Ag2CuNi (Cmm2)

Ag2CuNi was built from AgCu (Cmmm; itself made from Ag by substitution) by making a 2 + 2 superlattice of Cu and Ni (001) planes ({100} on the underlying tetragonal axes).

VASP relaxed the cell in PBEsol, with PBE PAW potentials (Ni, Cu, Ag), a 500 eV cutoff, Gaussian smearing of 0.1 eV. That geometry also served for r2SCAN (VASP). A copy was also relaxed with the machine-learned potential PET-OMat-S.

Computing times, on virtual CPUs of a shared AMD EPYC server
Method | k-points | One run
PBEsol (VASP) | 6×6×6 | 2.7 min on 12 CPUs
r2SCAN (VASP) | 6×6×6 | 12 min on 12 CPUs
PET-OMat-S | n/a | under 1 s on 1 CPU
One run is the wall time to compute the 16-atom cell from scratch, at fixed geometry with those k-points, plus any analysis of its bands, orbitals and charges, which differs between methods.

The properties listed below are for a state with no moment on Ni. The density of states is a broadened average over interpolated bands, and can be 20% or more from the value at the Fermi level itself.

Orthorhombic, Cmm2 (No. 35), with a = 5.613 Å, b = 14.273 Å, c = 5.487 Å
Ni 4e (0, 0.1178, 0.995), 4d (0.209, 0, 0.754)
Cu 4e (0, 0.1184, 0.504), 4d (0.213, 0, 0.247)
Ag 4c (1/4, 1/4, 0.751), 4c (1/4, 1/4, 0.249), 4e (0, 0.3920, 0.999), 4e (0, 0.3934, 0.501)

Formation energy (eV/atom): PBEsol gives 0.121, PET-OMat-S gives 0.120
Volume per atom (Å³): PBEsol gives 13.74, PET-OMat-S gives 14.46
Bulk modulus (GPa): PET-OMat-S gives 118
Density of states within 0.4 eV of E_F (states/eV per atom): PBEsol gives 0.66, r2SCAN gives 0.60

It has no band gap in PBEsol, and the states at the Fermi level are mainly Ni d.

At 0 K, PET-OMat-S finds no imaginary vibration in a supercell of 64 atoms. In PBEsol it is unstable against its elements.